Relaxed structures: BaMg2Si2

In BaMg2Si2, one Ba atom in 5 was replaced by K, Y or La. All runs used one cell of 25 atoms, in which the atoms and the lattice relaxed.

BaMg2Si2 (I4/mmm), relaxed in r2SCAN:
{"group": "I4/mmm", "cell": {"a": 4.655, "c": 11.007}, "sites": [["Ba", "2a", 0, 0, 0], ["Mg", "4d", 0, 0.5, 0.25], ["Si", "4e", 0, 0, 0.3878]]}

BaMg2Si2 (I4/mmm), relaxed in r2SCAN+SOC:
{"group": "I4/mmm", "cell": {"a": 4.653, "c": 11.01}, "sites": [["Ba", "2a", 0, 0, 0], ["Mg", "4d", 0, 0.5, 0.25], ["Si", "4e", 0, 0, 0.3878]]}

BaMg2Si2 (I4/mmm), relaxed in HSE06:
{"group": "I4/mmm", "cell": {"a": 4.643, "c": 10.998}, "sites": [["Ba", "2a", 0, 0, 0], ["Mg", "4d", 0, 0.5, 0.25], ["Si", "4e", 0, 0, 0.3882]]}

K substituting for Ba in BaMg2Si2 (I4/mmm), 1 in 5, relaxed in r2SCAN:
{"group": "I4/m", "cell": {"a": 10.396, "c": 10.996}, "sites": [["Ba", "8h", 0.1004, 0.2996, 0.5], ["K", "2a", 0, 0, 0], ["Mg", "4d", 0, 0.5, 0.25], ["Mg", "16i", 0.0985, 0.8019, 0.2471], ["Si", "4e", 0, 0, 0.3891], ["Si", "16i", 0.1018, 0.3022, 0.1118]]}

K substituting for Ba in BaMg2Si2 (I4/mmm), 1 in 5, relaxed in PBEsol:
{"group": "I4/m", "cell": {"a": 10.3, "c": 10.924}, "sites": [["Ba", "8h", 0.1002, 0.2994, 0.5], ["K", "2a", 0, 0, 0], ["Mg", "4d", 0, 0.5, 0.25], ["Mg", "16i", 0.0987, 0.8016, 0.2473], ["Si", "4e", 0, 0, 0.3897], ["Si", "16i", 0.1018, 0.3025, 0.1112]]}

K substituting for Ba in BaMg2Si2 (I4/mmm), 1 in 5, relaxed in r2SCAN+SOC:
{"group": "I4/m", "cell": {"a": 10.402, "c": 10.978}, "sites": [["Ba", "8h", 0.1004, 0.2996, 0.5], ["K", "2a", 0, 0, 0], ["Mg", "4d", 0, 0.5, 0.25], ["Mg", "16i", 0.0984, 0.8019, 0.2471], ["Si", "4e", 0, 0, 0.389], ["Si", "16i", 0.1018, 0.3021, 0.1119]]}

K substituting for Ba in BaMg2Si2 (I4/mmm), 1 in 5, relaxed in HSE06:
{"group": "I4/m", "cell": {"a": 10.38, "c": 10.977}, "sites": [["Ba", "8h", 0.1004, 0.2996, 0.5], ["K", "2a", 0, 0, 0], ["Mg", "4d", 0, 0.5, 0.25], ["Mg", "16i", 0.0984, 0.8018, 0.2472], ["Si", "4e", 0, 0, 0.3895], ["Si", "16i", 0.102, 0.3023, 0.1114]]}

Y substituting for Ba in BaMg2Si2 (I4/mmm), 1 in 5, relaxed in r2SCAN:
{"group": "I4/m", "cell": {"a": 10.213, "c": 11.101}, "sites": [["Ba", "8h", 0.0994, 0.2986, 0.5], ["Mg", "4d", 0, 0.5, 0.25], ["Mg", "16i", 0.0994, 0.8045, 0.247], ["Si", "4e", 0, 0, 0.3872], ["Si", "16i", 0.0975, 0.2947, 0.1099], ["Y", "2a", 0, 0, 0]]}

Y substituting for Ba in BaMg2Si2 (I4/mmm), 1 in 5, relaxed in PBEsol:
{"group": "I4/m", "cell": {"a": 10.085, "c": 11.087}, "sites": [["Ba", "8h", 0.0996, 0.3, 0.5], ["Mg", "4d", 0, 0.5, 0.25], ["Mg", "16i", 0.1001, 0.8029, 0.2491], ["Si", "4e", 0, 0, 0.3897], ["Si", "16i", 0.0972, 0.2933, 0.109], ["Y", "2a", 0, 0, 0]]}

Y substituting for Ba in BaMg2Si2 (I4/mmm), 1 in 5, relaxed in r2SCAN+SOC:
{"group": "I4/m", "cell": {"a": 10.211, "c": 11.104}, "sites": [["Ba", "8h", 0.0994, 0.2988, 0.5], ["Mg", "4d", 0, 0.5, 0.25], ["Mg", "16i", 0.0995, 0.8043, 0.2473], ["Si", "4e", 0, 0, 0.3875], ["Si", "16i", 0.0973, 0.2944, 0.1099], ["Y", "2a", 0, 0, 0]]}

Y substituting for Ba in BaMg2Si2 (I4/mmm), 1 in 5, relaxed in HSE06:
{"group": "I4/m", "cell": {"a": 10.19, "c": 11.089}, "sites": [["Ba", "8h", 0.0995, 0.2992, 0.5], ["Mg", "4d", 0, 0.5, 0.25], ["Mg", "16i", 0.0999, 0.8037, 0.248], ["Si", "4e", 0, 0, 0.388], ["Si", "16i", 0.0972, 0.2939, 0.1097], ["Y", "2a", 0, 0, 0]]}

La substituting for Ba in BaMg2Si2 (I4/mmm), 1 in 5, relaxed in r2SCAN:
{"group": "I4/m", "cell": {"a": 10.274, "c": 11.092}, "sites": [["Ba", "8h", 0.0998, 0.2988, 0.5], ["La", "2a", 0, 0, 0], ["Mg", "4d", 0, 0.5, 0.25], ["Mg", "16i", 0.0998, 0.8026, 0.2482], ["Si", "4e", 0, 0, 0.3861], ["Si", "16i", 0.0982, 0.2962, 0.1105]]}

La substituting for Ba in BaMg2Si2 (I4/mmm), 1 in 5, relaxed in PBEsol:
{"group": "I4/m", "cell": {"a": 10.151, "c": 11.058}, "sites": [["Ba", "8h", 0.1001, 0.2998, 0.5], ["La", "2a", 0, 0, 0], ["Mg", "4d", 0, 0.5, 0.25], ["Mg", "16i", 0.1001, 0.8018, 0.2493], ["Si", "4e", 0, 0, 0.3884], ["Si", "16i", 0.0981, 0.2954, 0.1095]]}

La substituting for Ba in BaMg2Si2 (I4/mmm), 1 in 5, relaxed in r2SCAN+SOC:
{"group": "I4/m", "cell": {"a": 10.271, "c": 11.092}, "sites": [["Ba", "8h", 0.0998, 0.2989, 0.5], ["La", "2a", 0, 0, 0], ["Mg", "4d", 0, 0.5, 0.25], ["Mg", "16i", 0.0999, 0.8024, 0.2483], ["Si", "4e", 0, 0, 0.3862], ["Si", "16i", 0.0981, 0.2961, 0.1104]]}

La substituting for Ba in BaMg2Si2 (I4/mmm), 1 in 5, relaxed in HSE06:
{"group": "I4/m", "cell": {"a": 10.246, "c": 11.081}, "sites": [["Ba", "8h", 0.0999, 0.299, 0.5], ["La", "2a", 0, 0, 0], ["Mg", "4d", 0, 0.5, 0.25], ["Mg", "16i", 0.1, 0.8024, 0.2485], ["Si", "4e", 0, 0, 0.3868], ["Si", "16i", 0.0981, 0.296, 0.1101]]}
